Computed properties of VMo3SSe7 (P3m1)

VMo3SSe7 was derived from WMo3SSe7 (P3m1; itself made from MoSe2 by substitution) by replacing W by V.

Method
PBE+D3(BJ): plane-wave DFT (VASP), gave the structure

Computing times, on virtual CPUs of a shared server
Method | k-points | One run
PBE+D3(BJ) (VASP) | 12×12×2 | 4.3 min on 16 CPUs
One run is the wall time to compute the 12-atom cell from scratch, at fixed geometry with those k-points, plus any analysis of its bands, orbitals and charges, which differs between methods.

The density of states is a broadened average over interpolated bands, and can be 20% or more from the value at the Fermi level itself. The formation energy's elemental references include the S8 molecule. The spins were started parallel, and another order may lie lower.

Structure
data_VMo3SSe7
_symmetry_space_group_name_H-M 'P3m1'
_symmetry_Int_Tables_number 156
_cell_length_a 3.264
_cell_length_b 3.264
_cell_length_c 25.083
_cell_angle_alpha 90
_cell_angle_beta 90
_cell_angle_gamma 120
loop_
_atom_site_label
_atom_site_fract_x
_atom_site_fract_y
_atom_site_fract_z
S1 0.3333 0.6667 0.1898
Se1 0 0 0.4409
Se2 0 0 0.307
Se3 0.3333 0.6667 0.062
Se4 0 0 0.9417
Se5 0.3333 0.6667 0.688
Se6 0 0 0.8077
Se7 0.3333 0.6667 0.5603
Mo1 0.3333 0.6667 0.374
Mo2 0 0 0.1296
Mo3 0.3333 0.6667 0.8748
V1 0 0 0.6241

Properties
Method | Formation energy (eV/atom) | Spin moment per atom (μB) | Volume per atom (Å³) | Density of states within 0.4 eV of E_F (states/eV per atom)
PBE+D3(BJ) | −0.719 | 0.07 | 19.28 | 0.17

It has no band gap in PBE+D3(BJ), and the states at the Fermi level are mainly V d.